Computed properties of K3AuO2 (Ibam)

This crystal was derived from Na3AgO2 (Ibam) by replacing Na by K, then replacing Ag by Au.

HSE06: hybrid DFT (our DFT code), gave the structure
r2SCAN: meta-GGA DFT (our DFT code), relaxed for itself
SevenNet-l3i5: machine-learned potential, relaxed for itself

Computing times, on virtual CPUs of a shared AMD EPYC server
Method | k-points | One run
HSE06 (our DFT code) | 4×4×4 | 82 s on 2 CPUs
r2SCAN (our DFT code) | 6×6×6 | 1.7 min on 1 CPU
r2SCAN+D3(BJ) (our DFT code) | 6×6×6 | 57 s on 1 CPU
rMGGAC (VASP) | 6×6×6 | not given
revM11 (VASP) | 3×3×3 | not given
SevenNet-l3i5 | n/a | under 1 s on 1 CPU
One run is the wall time to compute the 12-atom cell from scratch, at fixed geometry with those k-points, plus any analysis of its bands, orbitals and charges, which differs between methods. Semilocal runs correct the energies, forces and stresses of HSE06 (our DFT code) for a coarse k-mesh, and a single run's time leaves them out.

A machine-learned potential finds that this structure, once disturbed, distorts and gains at least 39 meV per atom.

data_K3AuO2
_symmetry_space_group_name_H-M 'Ibam'
_symmetry_Int_Tables_number 72
_cell_length_a 6.011
_cell_length_b 11.814
_cell_length_c 7.078
_cell_angle_alpha 90
_cell_angle_beta 90
_cell_angle_gamma 90
loop_
_atom_site_label
_atom_site_fract_x
_atom_site_fract_y
_atom_site_fract_z
O1 0.2412 0.3777 0
K1 0 0 0.25
K2 0 0.2686 0.25
Au1 0 0.5 0

At 0 K, HSE06 finds no imaginary vibration at the zone centre, though PBEsol in our DFT code finds it unstable against strain.

Band gap (eV): HSE06 gives 3.41, r2SCAN gives 2.51
Formation energy (eV/atom): HSE06 gives −0.945, r2SCAN gives −1.117, SevenNet-l3i5 gives −1.003
Volume per atom (Å³): HSE06 gives 20.95, r2SCAN gives 20.41, SevenNet-l3i5 gives 21.46
Harmonic-mean electron mass (m_e): r2SCAN gives 1.076

In HSE06 the gap is direct. revM11 typically makes a semiconductor's gap 4.3 eV too wide. The hybrid revM11 in the program VASP disagrees on the band gap, giving 8.32 eV. Local-orbital LDA in the program SIESTA disagrees on the volume per atom, giving 18.76 Å³.